Relaxed structures: PdNi2Al

Hydrostatic pressure was applied to PdNi2Al. The atoms and the lattice relaxed at each pressure.

PdNi2Al (P4/mmm), at 2.5 GPa, spin-polarized, relaxed in r2SCAN:
{"group": "P4/mmm", "cell": {"a": 3.606, "c": 3.707}, "sites": [["Al", "1c", 0.5, 0.5, 0], ["Ni", "2e", 0, 0.5, 0.5], ["Pd", "1a", 0, 0, 0]]}

PdNi2Al (P4/mmm), at 2.5 GPa, spin-polarized, relaxed in PBEsol:
{"group": "P4/mmm", "cell": {"a": 3.598, "c": 3.685}, "sites": [["Al", "1c", 0.5, 0.5, 0], ["Ni", "2e", 0, 0.5, 0.5], ["Pd", "1a", 0, 0, 0]]}

PdNi2Al (P4/mmm), at 2.5 GPa, spin-polarized, relaxed in HSE06:
{"group": "P4/mmm", "cell": {"a": 3.568, "c": 3.936}, "sites": [["Al", "1c", 0.5, 0.5, 0], ["Ni", "2e", 0, 0.5, 0.5], ["Pd", "1a", 0, 0, 0]]}

PdNi2Al (P4/mmm), at 5 GPa, spin-polarized, relaxed in r2SCAN:
{"group": "P4/mmm", "cell": {"a": 3.592, "c": 3.692}, "sites": [["Al", "1c", 0.5, 0.5, 0], ["Ni", "2e", 0, 0.5, 0.5], ["Pd", "1a", 0, 0, 0]]}

PdNi2Al (P4/mmm), at 5 GPa, spin-polarized, relaxed in PBEsol:
{"group": "P4/mmm", "cell": {"a": 3.584, "c": 3.671}, "sites": [["Al", "1c", 0.5, 0.5, 0], ["Ni", "2e", 0, 0.5, 0.5], ["Pd", "1a", 0, 0, 0]]}

PdNi2Al (P4/mmm), at 5 GPa, spin-polarized, relaxed in HSE06:
{"group": "P4/mmm", "cell": {"a": 3.554, "c": 3.91}, "sites": [["Al", "1c", 0.5, 0.5, 0], ["Ni", "2e", 0, 0.5, 0.5], ["Pd", "1a", 0, 0, 0]]}

PdNi2Al (P4/mmm), at 7.5 GPa, spin-polarized, relaxed in r2SCAN:
{"group": "P4/mmm", "cell": {"a": 3.579, "c": 3.678}, "sites": [["Al", "1c", 0.5, 0.5, 0], ["Ni", "2e", 0, 0.5, 0.5], ["Pd", "1a", 0, 0, 0]]}

PdNi2Al (P4/mmm), at 7.5 GPa, spin-polarized, relaxed in PBEsol:
{"group": "P4/mmm", "cell": {"a": 3.571, "c": 3.657}, "sites": [["Al", "1c", 0.5, 0.5, 0], ["Ni", "2e", 0, 0.5, 0.5], ["Pd", "1a", 0, 0, 0]]}

PdNi2Al (P4/mmm), at 7.5 GPa, spin-polarized, relaxed in HSE06:
{"group": "P4/mmm", "cell": {"a": 3.541, "c": 3.886}, "sites": [["Al", "1c", 0.5, 0.5, 0], ["Ni", "2e", 0, 0.5, 0.5], ["Pd", "1a", 0, 0, 0]]}
